Relaxed structures: V4Mo5

Films of V4Mo5 were cut with (100) or (110) faces. Each has the bulk's composition, and bare surfaces. The in-plane lattice was held at the bulk's, and all atoms relaxed.

V4Mo5 (I4/mmm), relaxed in r2SCAN+SOC:
{"group": "I4/mmm", "cell": {"a": 9.207, "c": 3.074}, "sites": [["Mo", "2a", 0, 0, 0], ["Mo", "8i", 0, 0.3305, 0], ["V", "8h", 0.1656, 0.1656, 0.5]]}

The (100) surface of V4Mo5 (I4/mmm), 9.1 Å film, relaxed in r2SCAN:
18
Lattice="9.2068 0 0 0 3.0738 0 0 0 20.6763" pbc="T T F"
Mo 0 0 6.502
V 2.927 0 6.672
V 6.28 0 6.672
Mo 1.535 1.537 8.044
Mo 4.603 1.537 7.963
Mo 7.672 1.537 8.044
V 3.083 0 9.537
V 6.123 0 9.537
Mo 0 0 9.628
Mo 4.603 1.537 11.048
V 1.52 1.537 11.139
V 7.687 1.537 11.139
Mo 3.068 0 12.632
Mo 6.138 0 12.632
Mo 0 0 12.713
V 1.677 1.537 14.004
V 7.53 1.537 14.004
Mo 4.603 1.537 14.174

The (100) surface of V4Mo5 (I4/mmm), 9.1 Å film, relaxed in PBEsol:
18
Lattice="9.1445 0 0 0 3.0536 0 0 0 20.6763" pbc="T T F"
Mo 0 0 6.534
V 2.929 0 6.687
V 6.215 0 6.687
Mo 4.572 1.527 7.987
Mo 1.53 1.527 8.059
Mo 7.615 1.527 8.059
V 3.062 0 9.538
V 6.082 0 9.538
Mo 0 0 9.622
V 1.51 1.527 11.138
Mo 4.572 1.527 11.054
V 7.635 1.527 11.138
Mo 3.043 0 12.618
Mo 6.102 0 12.618
Mo 0 0 12.69
V 1.643 1.527 13.989
V 7.501 1.527 13.989
Mo 4.572 1.527 14.142

The (100) surface of V4Mo5 (I4/mmm), 9.1 Å film, relaxed in r2SCAN+SOC:
18
Lattice="9.2073 0 0 0 3.0741 0 0 0 20.6763" pbc="T T F"
Mo 0 0 6.504
V 2.937 0 6.673
V 6.271 0 6.673
Mo 1.536 1.537 8.042
Mo 4.604 1.537 7.966
Mo 7.671 1.537 8.042
V 3.084 0 9.538
V 6.124 0 9.538
Mo 0 0 9.625
V 1.52 1.537 11.138
Mo 4.604 1.537 11.051
V 7.687 1.537 11.138
Mo 3.067 0 12.634
Mo 6.14 0 12.634
Mo 0 0 12.71
V 1.667 1.537 14.004
V 7.54 1.537 14.004
Mo 4.604 1.537 14.173

The (110) surface of V4Mo5 (I4/mmm), 12.9 Å film, relaxed in r2SCAN+SOC:
18
Lattice="6.6895 0.0002 0 -0.7064 2.9919 0 0 0 23.7536" pbc="T T F"
Mo 4.204 0.993 6.507
Mo 1.779 1.999 6.507
V 0 0 6.581
V 2.113 0.499 8.607
Mo -0.353 1.496 8.613
V 3.871 2.493 8.607
V 0 0 10.789
Mo 4.242 1.002 10.776
Mo 1.741 1.99 10.776
Mo 2.094 0.494 12.978
V -0.353 1.496 12.964
Mo 3.889 2.498 12.978
Mo 0 0 15.14
V 4.224 0.997 15.147
V 1.759 1.995 15.147
Mo 2.132 0.503 17.246
V -0.353 1.496 17.172
Mo 3.851 2.489 17.246
